Crystal record: VPd2Pt2 (P4/m)

VPd2Pt2 was modelled from VPt4 (I4/m) by making a 1 + 1 superlattice of Pt and Pd (001) planes.

Method
Structure relaxed by r2SCAN in the program VASP. Relaxed separately: the machine-learned potential PET-OMat-S.

Computing times, on virtual CPUs of a shared Intel Xeon server
Method | k-points | One run
r2SCAN (VASP) | 9×6×6 | not given
r2SCAN (GPAW) | 9×6×6 | 3.2 min on 8 CPUs
MS-B86bl (VASP) | 9×6×6 | not given
MS2 (VASP) | 9×6×6 | not given
PET-OMat-S | n/a | under 1 s on 1 CPU
One run is the wall time to compute the 10-atom cell from scratch, at fixed geometry with those k-points, plus any analysis of its bands, orbitals and charges, which differs between methods.

The density of states is a broadened average over interpolated bands, and can be 20% or more from the value at the Fermi level itself.

Properties
Property | r2SCAN | PET-OMat-S
Formation energy (eV/atom) | −0.324 | −0.324
Volume per atom (Å³) | 14.62 | 14.88
Bulk modulus (GPa) | n/a | 208
Density of states within 0.4 eV of E_F (states/eV per atom) | 1.05 | n/a

It has no band gap in r2SCAN, and the states at the Fermi level are mainly Pt d, Pd d and V d.

Stability
At 0 K, PET-OMat-S finds no imaginary vibration in a supercell of 80 atoms.

Structure
The crystal is tetragonal (P4/m). Its primitive cell in fractional coordinates:
a, b, c = 3.842, 6.17, 6.17 Å; α, β, γ = 90°, 90°, 90°
V 0 0 0
V 0.5 0.5 0.5
Pd 0 0.3991 0.2071
Pd 0 0.6009 0.7929
Pd 0 0.2071 0.6009
Pd 0 0.7929 0.3991
Pt 0.5 0.8986 0.704
Pt 0.5 0.1014 0.296
Pt 0.5 0.704 0.1014
Pt 0.5 0.296 0.8986